Au4Cu2Zn3 (C2/m)

The starting structure is a calculated one from the Alexandria database (agm003340881).

How was it computed?
We optimised the atoms and lattice with plane-wave r2SCAN, keeping the symmetry. For comparison we relaxed it with PBEsol and the machine-learned potential PET-OMAD-S.

Computing times, on virtual CPUs of a shared AMD EPYC server
Method | k-points | One run
r2SCAN | 9×9×6 | 2.5 min on 1 CPU
PBEsol | 9×9×6 | 94 s on 1 CPU
r2SCAN+SOC | 9×9×6 | 1.7 min on 6 CPUs
HSE06 | 9×9×6 | 66 s on 12 CPUs
PET-OMAD-S | n/a | under 1 s on 1 CPU
One run is the wall time to compute the 9-atom cell from scratch, at fixed geometry with those k-points, plus any analysis of its bands, orbitals and charges, which differs between methods.

The density of states is a broadened average over interpolated bands, and can be 20% or more from the value at the Fermi level itself.

Where are the atoms?
The crystal is monoclinic (C2/m). Its primitive cell in JSON:
{"lattice_angstrom": [[5.9839, -1.8869, -0.0027], [5.9839, 1.8869, -0.0027], [-1.9571, 0.0, 5.983]], "species": ["Cu", "Cu", "Zn", "Zn", "Zn", "Au", "Au", "Au", "Au"], "fractional": [[0.332, 0.332, 0.9979], [0.668, 0.668, 0.0021], [0.0, 0.0, 0.0], [0.1199, 0.1199, 0.6838], [0.8801, 0.8801, 0.3162], [0.2257, 0.2257, 0.3155], [0.7743, 0.7743, 0.6845], [0.4577, 0.4577, 0.6859], [0.5423, 0.5423, 0.3141]]}

What does the calculation predict?
Formation energy (eV/atom): r2SCAN gives −0.153, PBEsol gives −0.157, PET-OMAD-S gives −0.167
Volume per atom (Å³): r2SCAN gives 15.01, PBEsol gives 14.69, PET-OMAD-S gives 14.64
Bulk modulus (GPa): r2SCAN gives 138, PBEsol gives 149, PET-OMAD-S gives 140
Density of states within 0.4 eV of E_F (states/eV per atom): r2SCAN gives 0.26, PBEsol gives 0.27
Shear modulus (GPa): r2SCAN gives 27, PBEsol gives 30, PET-OMAD-S gives 29

It has no band gap in r2SCAN. It has none in HSE06 either.

What is known of its stability?
At 0 K, PBEsol finds no imaginary vibration at the zone centre.